SrInAl2As (P3m1)

SrInAl2As was built from SrGaAl2As (P3m1; itself made from SrAl2Si2 by substitution) by replacing Ga by In.

We optimised the atoms and lattice with plane-wave r2SCAN in VASP, keeping the symmetry. For comparison we relaxed it with PBEsol (GPAW), the machine-learned potential MACE-MPA-0 and AM05 (VASP).

Computing times, on virtual CPUs of a shared Intel Xeon server
Method | k-points | One run
r2SCAN (VASP) | 11×11×6 | not given
r2SCAN (GPAW) | 11×11×6 | 2.4 min on 8 CPUs
PBEsol (GPAW) | 11×11×6 | 1.8 min on 2 CPUs
AM05 (VASP) | 11×11×6 | not given
LAK (VASP) | 11×11×6 | not given
MACE-MPA-0 | n/a | under 1 s on 1 CPU
One run is the wall time to compute the 5-atom cell from scratch, at fixed geometry with those k-points, plus any analysis of its bands, orbitals and charges, which differs between methods.

The density of states is a broadened average over interpolated bands, and can be 20% or more from the value at the Fermi level itself.

Formation energy (eV/atom): r2SCAN gives −0.373, PBEsol gives −0.281, MACE-MPA-0 gives −0.293, AM05 gives −0.229
Volume per atom (Å³): r2SCAN gives 25.76, PBEsol gives 25.21, MACE-MPA-0 gives 26.38, AM05 gives 25.29
Density of states at E_F (states/eV per atom): r2SCAN gives 0.36, PBEsol gives 0.40, AM05 gives 0.40

It has no band gap in r2SCAN. Local-orbital BLYP in the program SIESTA disagrees on the volume per atom, giving 28.33 Å³.

At 0 K, MACE-MPA-0 finds almost no stiffness against one strain.

The crystal is trigonal (P3m1). Its primitive cell in extended XYZ format, in Å:
5
Lattice="4.4005 0 0 -2.2003 3.811 0 0 0 7.6799" pbc="T T T"
Al 0 0 2.953
Al 2.2 1.27 4.741
In 2.2 1.27 2.068
As 0 0 5.636
Sr 0 2.541 7.641